Relaxed structures: LiH

In LiH, one Li atom in 27 was replaced by Na, Mg or Zn. All runs used one cell of 54 atoms, in which the atoms and the lattice relaxed.

LiH (Fm-3m), relaxed in PBE (GPAW):
{"group": "Fm-3m", "cell": {"a": 4.021}, "sites": [["H", "4b", 0, 0, 0.5], ["Li", "4a", 0, 0, 0]]}

Na substituting for Li in LiH (Fm-3m), 1 in 27, relaxed in PBE (GPAW):
{"group": "Fm-3m", "cell": {"a": 12.177}, "sites": [["H", "4b", 0, 0, 0.5], ["H", "24e", 0, 0, 0.1771], ["H", "32f", 0.1666, 0.1666, 0.1666], ["H", "48i", 0, 0.1668, 0.3332], ["Li", "24e", 0, 0, 0.3339], ["Li", "32f", 0.1664, 0.1664, 0.3336], ["Li", "48h", 0, 0.169, 0.169], ["Na", "4a", 0, 0, 0]]}

Mg substituting for Li in LiH (Fm-3m), 1 in 27, relaxed in PBE (GPAW):
{"group": "Fm-3m", "cell": {"a": 12.123}, "sites": [["H", "4b", 0, 0, 0.5], ["H", "24e", 0, 0, 0.1631], ["H", "32f", 0.1658, 0.1658, 0.1658], ["H", "48i", 0, 0.1663, 0.3337], ["Li", "24e", 0, 0, 0.3354], ["Li", "32f", 0.1666, 0.1666, 0.3334], ["Li", "48h", 0, 0.1699, 0.1699], ["Mg", "4a", 0, 0, 0]]}
